Relaxed structures: In2Ga2PSb3

In In2Ga2PSb3, every Ga atom was replaced by B or Al. Each began in the structure of In2Ga2PSb3, and the atoms and the lattice relaxed within its symmetry.

In2Al2PSb3 (P4mm), unstable to distortion according to a learned potential, relaxed in r2SCAN (VASP):
{"group": "P4mm", "cell": {"a": 4.059, "c": 12.093}, "sites": [["Al", "1a", 0, 0, 0.0299], ["Al", "1b", 0.5, 0.5, 0.2463], ["In", "1a", 0, 0, 0.4494], ["In", "1b", 0.5, 0.5, 0.7343], ["P", "1a", 0, 0, 0.2336], ["Sb", "1a", 0, 0, 0.7955], ["Sb", "1b", 0.5, 0.5, 0.0242], ["Sb", "1b", 0.5, 0.5, 0.4868]]}

In2Al2PSb3 (P4mm), held on the lattice of In2Ga2PSb3, relaxed in PBEsol (VASP):
{"group": "P4mm", "cell": {"a": 3.884, "c": 13.16}, "sites": [["Al", "1a", 0, 0, 0.0444], ["Al", "1b", 0.5, 0.5, 0.2258], ["In", "1a", 0, 0, 0.4342], ["In", "1b", 0.5, 0.5, 0.7251], ["P", "1a", 0, 0, 0.2371], ["Sb", "1a", 0, 0, 0.8139], ["Sb", "1b", 0.5, 0.5, 0.0161], ["Sb", "1b", 0.5, 0.5, 0.5034]]}

In2Al2PSb3 (P4mm), held on the lattice of In2Ga2PSb3, relaxed in r2SCAN (VASP):
{"group": "P4mm", "cell": {"a": 3.86, "c": 14.081}, "sites": [["Al", "1a", 0, 0, 0.0733], ["Al", "1b", 0.5, 0.5, 0.2213], ["In", "1a", 0, 0, 0.434], ["In", "1b", 0.5, 0.5, 0.7058], ["P", "1a", 0, 0, 0.2481], ["Sb", "1a", 0, 0, 0.7926], ["Sb", "1b", 0.5, 0.5, 0.0245], ["Sb", "1b", 0.5, 0.5, 0.5004]]}
